Relaxed structures: In3SbTe2

Films of In3SbTe2 with (100) faces were cut to different thicknesses. Each has the bulk's composition, and bare surfaces. Indices refer to the conventional cell of the ordered crystal (Immm). On the cubic axes of the simpler crystal in which Sb and Te aren't told apart, (100) is of the type {110}. The in-plane lattice was held at the bulk's, and all atoms relaxed.

In3SbTe2 (Immm), relaxed in r2SCAN:
{"group": "Immm", "cell": {"a": 4.362, "b": 6.146, "c": 13.154}, "sites": [["In", "2a", 0, 0, 0], ["In", "4i", 0, 0, 0.3414], ["Sb", "2d", 0, 0.5, 0], ["Te", "4j", 0, 0.5, 0.3276]]}

In3SbTe2 (Immm), relaxed in PBEsol:
{"group": "Immm", "cell": {"a": 4.315, "b": 6.086, "c": 13.008}, "sites": [["In", "2a", 0, 0, 0], ["In", "4i", 0, 0, 0.3406], ["Sb", "2d", 0, 0.5, 0], ["Te", "4j", 0, 0.5, 0.3281]]}

The (100) surface of In3SbTe2 (Immm), 4.3 Å film, relaxed in r2SCAN:
12
Lattice="13.149 0 0 0 6.1461 0 0 0 15.1577" pbc="T T F"
Sb 6.575 0 5.706
Te 2.002 0 6.405
Te 11.147 0 6.405
In 6.575 3.073 6.504
In 2.041 3.073 7.463
In 11.108 3.073 7.463
In 4.534 0 7.695
In 8.615 0 7.695
In 0 0 8.654
Te 4.572 3.073 8.753
Te 8.577 3.073 8.753
Sb 0 3.073 9.452

The (100) surface of In3SbTe2 (Immm), 4.3 Å film, relaxed in PBEsol:
12
Lattice="13.0082 0 0 0 6.0859 0 0 0 15.1577" pbc="T T F"
Sb 6.504 0 5.211
In 6.504 3.043 5.893
Te 1.776 0 6.813
Te 11.232 0 6.813
In 4.574 0 7.33
In 8.434 0 7.33
In 1.93 3.043 7.828
In 11.078 3.043 7.828
Te 4.728 3.043 8.345
Te 8.28 3.043 8.345
In 0 0 9.264
Sb 0 3.043 9.947

The (100) surface of In3SbTe2 (Immm), 6.5 Å film, relaxed in r2SCAN:
18
Lattice="13.149 0 0 0 6.1461 0 0 0 17.3154" pbc="T T F"
Te 2.171 0 6.346
Te 10.978 0 6.346
In 6.575 3.073 6.464
In 2.153 3.073 6.637
In 10.996 3.073 6.637
Sb 6.575 0 7.195
In 0 0 8.658
In 3.955 0 8.658
In 9.194 0 8.658
Sb 0 3.073 8.658
Te 4.333 3.073 8.658
Te 8.816 3.073 8.658
Sb 6.575 0 10.12
In 2.153 3.073 10.678
In 10.996 3.073 10.678
In 6.575 3.073 10.851
Te 2.171 0 10.97
Te 10.978 0 10.97

The (100) surface of In3SbTe2 (Immm), 6.5 Å film, relaxed in PBEsol:
18
Lattice="13.0082 0 0 0 6.0859 0 0 0 17.3154" pbc="T T F"
Te 2.118 0 6.317
Te 10.89 0 6.317
In 6.504 3.043 6.458
In 2.144 3.043 6.652
In 10.864 3.043 6.652
Sb 6.504 0 7.228
In 0 0 8.658
In 3.831 0 8.658
In 9.177 0 8.658
Sb 0 3.043 8.658
Te 4.318 3.043 8.658
Te 8.69 3.043 8.658
Sb 6.504 0 10.087
In 2.144 3.043 10.663
In 10.864 3.043 10.663
In 6.504 3.043 10.857
Te 2.118 0 10.998
Te 10.89 0 10.998

The (100) surface of In3SbTe2 (Immm), 8.6 Å film, relaxed in r2SCAN:
24
Lattice="13.149 0 0 0 6.1461 0 0 0 19.4731" pbc="T T F"
Sb 6.575 0 5.52
In 6.575 3.073 6.14
Te 2.031 0 6.519
Te 11.118 0 6.519
In 1.936 3.073 7.088
In 11.213 3.073 7.088
In 4.704 0 7.695
In 8.445 0 7.695
Te 4.493 3.073 8.422
Te 8.656 3.073 8.422
In 0 0 8.74
Sb 0 3.073 9.319
Sb 6.575 0 10.154
In 6.575 3.073 10.734
Te 2.081 0 11.051
Te 11.068 0 11.051
In 1.87 3.073 11.778
In 11.279 3.073 11.778
In 4.638 0 12.385
In 8.511 0 12.385
Te 4.543 3.073 12.954
Te 8.606 3.073 12.954
In 0 0 13.333
Sb 0 3.073 13.953

The (100) surface of In3SbTe2 (Immm), 8.6 Å film, relaxed in PBEsol:
24
Lattice="13.0082 0 0 0 6.0859 0 0 0 19.4731" pbc="T T F"
Sb 6.504 0 5.548
In 6.504 3.043 6.255
Te 1.964 0 6.536
Te 11.045 0 6.536
In 1.849 3.043 7.084
In 11.159 3.043 7.084
In 4.623 0 7.703
In 8.385 0 7.703
Te 4.396 3.043 8.458
Te 8.612 3.043 8.458
In 0 0 8.778
Sb 0 3.043 9.379
Sb 6.504 0 10.094
In 6.504 3.043 10.696
Te 2.108 0 11.015
Te 10.9 0 11.015
In 1.881 3.043 11.77
In 11.127 3.043 11.77
In 4.655 0 12.389
In 8.353 0 12.389
Te 4.54 3.043 12.937
Te 8.468 3.043 12.937
In 0 0 13.218
Sb 0 3.043 13.926
